Relaxed structures: Ag2HgGeSe2Te2

The Ge and Ag atoms of Ag2HgGeSe2Te2 were arranged in different patterns on the sites that they share. All patterns used one cell of 16 atoms with 6 of these sites, and the atoms and the lattice relaxed.

Ag2HgGeSe2Te2 (P1), P1 order with 67% unlike pairs, relaxed in PBEsol (VASP):
16
Lattice="6.7559 -3.0169 -0.1095 4.0489 3.1247 5.4226 -2.807 -6.1436 5.4863" pbc="T T T"
Te 4.687 -1.665 0.593
Ag 2.68 0.056 1.374
Se 0.734 -1.572 2.151
Ag 5.354 -3.287 2.681
Se 3.193 -4.513 3.372
Se 3.243 1.63 3.395
Ge 1.359 -3.052 3.953
Te 6.141 -1.449 4.544
Te -0.665 -4.574 4.631
Hg 3.953 -6.053 5.454
Hg 4.003 0.09 5.477
Te 1.93 -1.666 6.102
Ag 6.679 -2.962 6.774
Se 4.733 -4.59 7.551
Ag 2.597 -3.288 8.19
Ge 5.358 -6.07 9.352

Ag2HgGeSe2Te2 (P1), P1 order with 50% unlike pairs, relaxed in PBEsol (VASP):
16
Lattice="6.6877 -3.1093 -0.0767 3.9314 2.9906 5.5488 -2.6836 -6.1749 5.7455" pbc="T T T"
Ge 2.64 -0.155 1.295
Se 0.827 -1.472 2.224
Ag 5.425 -3.094 2.507
Se 3.345 -4.386 3.279
Ag 1.314 -3.218 4.366
Te 6.233 -1.962 4.816
Te -0.906 -4.784 4.992
Hg 3.602 -5.517 5.493
Hg 4.363 -0.525 6.097
Te 2.005 -7.718 6.208
Te 1.82 -1.693 6.602
Ag 6.411 -3.159 7.234
Se 4.508 -4.742 7.853
Ge 2.576 -3.433 8.419
Se 0.641 -4.857 8.964
Ag 5.381 -6.405 9.673
